Relaxed structures: Na2ScRuO6

The Sc and Ru atoms of Na2ScRuO6 were arranged in different patterns on the sites that they share. All patterns used one cell of 20 atoms with 4 of these sites, and the atoms and the lattice relaxed.

Na2ScRuO6 (I4/mmm), relaxed in r2SCAN (VASP):
{"group": "I4/mmm", "cell": {"a": 5.545, "c": 7.844}, "sites": [["Na", "4d", 0, 0.5, 0.25], ["O", "4e", 0, 0, 0.2625], ["O", "8h", 0.2377, 0.2377, 0.5], ["Ru", "2b", 0, 0, 0.5], ["Sc", "2a", 0, 0, 0]]}

Na2ScRuO6 (I4/mmm), relaxed in PBEsol (Quantum ESPRESSO):
{"group": "I4/mmm", "cell": {"a": 5.53, "c": 7.821}, "sites": [["Na", "4d", 0, 0.5, 0.25], ["O", "4e", 0, 0, 0.2619], ["O", "8h", 0.2384, 0.2384, 0.5], ["Ru", "2b", 0, 0, 0.5], ["Sc", "2a", 0, 0, 0]]}

Na2ScRuO6 (P4/mmm), P4/mmm order with 67% unlike pairs, spin-polarized, relaxed in r2SCAN (VASP):
{"group": "P4/mmm", "cell": {"a": 5.565, "c": 3.938}, "sites": [["Na", "2e", 0, 0.5, 0.5], ["O", "1b", 0, 0, 0.5], ["O", "1d", 0.5, 0.5, 0.5], ["O", "4j", 0.2337, 0.2337, 0], ["Ru", "1a", 0, 0, 0], ["Sc", "1c", 0.5, 0.5, 0]]}

Na2ScRuO6 (P4/mmm), P4/mmm order with 67% unlike pairs, spin-polarized, relaxed in PBEsol (Quantum ESPRESSO) (doubtful):
{"group": "P4/mmm", "cell": {"a": 5.55, "c": 3.916}, "sites": [["Na", "2e", 0, 0.5, 0.5], ["O", "1b", 0, 0, 0.5], ["O", "1d", 0.5, 0.5, 0.5], ["O", "4j", 0.2347, 0.2347, 0], ["Ru", "1a", 0, 0, 0], ["Sc", "1c", 0.5, 0.5, 0]]}

Na2ScRuO6 (P4/mmm), P4/mmm order with 33% unlike pairs, spin-polarized, relaxed in r2SCAN (VASP):
{"group": "P4/mmm", "cell": {"a": 3.947, "c": 7.894}, "sites": [["Na", "2g", 0, 0, 0.2123], ["O", "2e", 0, 0.5, 0.5], ["O", "2f", 0, 0.5, 0], ["O", "2h", 0.5, 0.5, 0.2725], ["Ru", "1d", 0.5, 0.5, 0.5], ["Sc", "1c", 0.5, 0.5, 0]]}

Na2ScRuO6 (P4/mmm), P4/mmm order with 33% unlike pairs, spin-polarized, relaxed in PBEsol (Quantum ESPRESSO) (doubtful):
{"group": "P4/mmm", "cell": {"a": 3.93, "c": 7.872}, "sites": [["Na", "2g", 0, 0, 0.2128], ["O", "2e", 0, 0.5, 0.5], ["O", "2f", 0, 0.5, 0], ["O", "2h", 0.5, 0.5, 0.2712], ["Ru", "1d", 0.5, 0.5, 0.5], ["Sc", "1c", 0.5, 0.5, 0]]}
